Relaxed structures: CsNaO8I2

In CsNaO8I2, every Cs atom was replaced by K or Rb. Each began in the structure of CsNaO8I2, and the atoms and the lattice relaxed within its symmetry.

CsNaO8I2 (R-3m), relaxed in revPBE+D3(BJ) (CP2K):
{"group": "R-3m", "cell": {"a": 6.051, "c": 22.022}, "sites": [["Cs", "3b", 0, 0, 0.5], ["I", "6c", 0, 0, 0.2739], ["Na", "3a", 0, 0, 0], ["O", "6c", 0, 0, 0.3578], ["O", "18h", 0.0008, 0.5004, 0.5796]]}

RbNaO8I2 (R-3m), unstable to distortion according to a learned potential, relaxed in revPBE+D3(BJ) (CP2K):
{"group": "R-3m", "cell": {"a": 5.988, "c": 21.027}, "sites": [["I", "6c", 0, 0, 0.2709], ["Na", "3a", 0, 0, 0], ["O", "6c", 0, 0, 0.3588], ["O", "18h", 0.0043, 0.5022, 0.5755], ["Rb", "3b", 0, 0, 0.5]]}
